Relaxed structures: SrMoNO2

In SrMoNO2, every N atom was replaced by C, P or As. Each began in the structure of SrMoNO2, and the atoms and the lattice relaxed within its symmetry.

SrMoNO2 (P4/mmm), unstable to distortion according to a learned potential, relaxed in PBEsol (VASP):
{"group": "P4/mmm", "cell": {"a": 3.955, "c": 3.937}, "sites": [["Mo", "1d", 0.5, 0.5, 0.5], ["N", "1c", 0.5, 0.5, 0], ["O", "2e", 0, 0.5, 0.5], ["Sr", "1a", 0, 0, 0]]}

SrMoNO2 (P4/mmm), unstable to distortion according to a learned potential, relaxed in SOGGA (VASP):
{"group": "P4/mmm", "cell": {"a": 3.946, "c": 3.932}, "sites": [["Mo", "1d", 0.5, 0.5, 0.5], ["N", "1c", 0.5, 0.5, 0], ["O", "2e", 0, 0.5, 0.5], ["Sr", "1a", 0, 0, 0]]}

SrMoCO2 (P4/mmm), unstable to distortion according to a learned potential, relaxed in PBEsol (VASP):
{"group": "P4/mmm", "cell": {"a": 3.973, "c": 4.039}, "sites": [["C", "1c", 0.5, 0.5, 0], ["Mo", "1d", 0.5, 0.5, 0.5], ["O", "2e", 0, 0.5, 0.5], ["Sr", "1a", 0, 0, 0]]}

SrMoCO2 (P4/mmm), unstable to distortion according to a learned potential, relaxed in SOGGA (VASP):
{"group": "P4/mmm", "cell": {"a": 3.962, "c": 4.034}, "sites": [["C", "1c", 0.5, 0.5, 0], ["Mo", "1d", 0.5, 0.5, 0.5], ["O", "2e", 0, 0.5, 0.5], ["Sr", "1a", 0, 0, 0]]}

SrMoPO2 (P4/mmm), unstable to distortion according to a learned potential, relaxed in PBEsol (VASP):
{"group": "P4/mmm", "cell": {"a": 3.999, "c": 4.81}, "sites": [["Mo", "1d", 0.5, 0.5, 0.5], ["O", "2e", 0, 0.5, 0.5], ["P", "1c", 0.5, 0.5, 0], ["Sr", "1a", 0, 0, 0]]}

SrMoPO2 (P4/mmm), unstable to distortion according to a learned potential, relaxed in SOGGA (VASP):
{"group": "P4/mmm", "cell": {"a": 3.99, "c": 4.794}, "sites": [["Mo", "1d", 0.5, 0.5, 0.5], ["O", "2e", 0, 0.5, 0.5], ["P", "1c", 0.5, 0.5, 0], ["Sr", "1a", 0, 0, 0]]}

SrMoAsO2 (P4/mmm), unstable to distortion according to a learned potential, relaxed in PBEsol (VASP):
{"group": "P4/mmm", "cell": {"a": 4.022, "c": 5.004}, "sites": [["As", "1c", 0.5, 0.5, 0], ["Mo", "1d", 0.5, 0.5, 0.5], ["O", "2e", 0, 0.5, 0.5], ["Sr", "1a", 0, 0, 0]]}

SrMoAsO2 (P4/mmm), unstable to distortion according to a learned potential, relaxed in SOGGA (VASP):
{"group": "P4/mmm", "cell": {"a": 4.013, "c": 4.985}, "sites": [["As", "1c", 0.5, 0.5, 0], ["Mo", "1d", 0.5, 0.5, 0.5], ["O", "2e", 0, 0.5, 0.5], ["Sr", "1a", 0, 0, 0]]}
